Relaxed structures: SnCd2Te3

Films of SnCd2Te3 with (100) faces were cut to different thicknesses. Each has the bulk's composition, and bare surfaces. Indices refer to the conventional cell of the ordered crystal (I4/mmm). On the cubic axes of the simpler crystal in which Cd and Sn aren't told apart, (100) is of the type {110}. The in-plane lattice was held at the bulk's, and all atoms relaxed.

SnCd2Te3 (I4/mmm), relaxed in PBE (GPAW):
{"group": "I4/mmm", "cell": {"a": 4.384, "c": 18.54}, "sites": [["Cd", "4e", 0, 0, 0.1672], ["Sn", "2b", 0, 0, 0.5], ["Te", "2a", 0, 0, 0], ["Te", "4e", 0, 0, 0.3314]]}

The (100) surface of SnCd2Te3 (I4/mmm), 4.4 Å film, relaxed in PBE (GPAW):
12
Lattice="18.5405 0 0 0 4.3843 0 0 0 15.1922" pbc="T T F"
Te 3.391 2.192 6.002
Te 15.15 2.192 6.002
Sn 0 2.192 6.347
Te 9.27 2.192 6.84
Cd 6.072 2.192 7.461
Cd 12.469 2.192 7.461
Cd 3.199 0 7.731
Cd 15.342 0 7.731
Te 0 0 8.352
Sn 9.27 0 8.845
Te 5.879 0 9.19
Te 12.661 0 9.19

The (100) surface of SnCd2Te3 (I4/mmm), 6.6 Å film, relaxed in PBE (GPAW):
18
Lattice="18.5405 0 0 0 4.3843 0 0 0 17.3844" pbc="T T F"
Sn 0 2.192 6.501
Te 9.27 2.192 6.451
Te 3.208 2.192 6.594
Te 15.333 2.192 6.594
Cd 6.205 2.192 6.736
Cd 12.336 2.192 6.736
Te 0 0 8.692
Cd 3.185 0 8.692
Te 6.275 0 8.692
Sn 9.27 0 8.692
Te 12.266 0 8.692
Cd 15.356 0 8.692
Cd 6.205 2.192 10.649
Cd 12.336 2.192 10.649
Te 3.208 2.192 10.791
Te 15.333 2.192 10.791
Sn 0 2.192 10.884
Te 9.27 2.192 10.933

The (100) surface of SnCd2Te3 (I4/mmm), 8.8 Å film, relaxed in PBE (GPAW):
24
Lattice="18.5405 0 0 0 4.3843 0 0 0 19.5766" pbc="T T F"
Te 3.46 2.192 6.161
Te 15.081 2.192 6.161
Sn 0 2.192 6.276
Te 9.27 2.192 6.472
Cd 6.234 2.192 7.192
Cd 12.307 2.192 7.192
Cd 3.229 0 7.982
Cd 15.311 0 7.982
Te 0 0 8.259
Sn 9.27 0 8.534
Te 6.158 0 9.038
Te 12.383 0 9.038
Te 3.112 2.192 10.538
Te 15.428 2.192 10.538
Sn 0 2.192 11.043
Te 9.27 2.192 11.318
Cd 6.041 2.192 11.595
Cd 12.499 2.192 11.595
Cd 3.037 0 12.385
Cd 15.504 0 12.385
Te 0 0 13.105
Sn 9.27 0 13.301
Te 5.811 0 13.415
Te 12.73 0 13.415
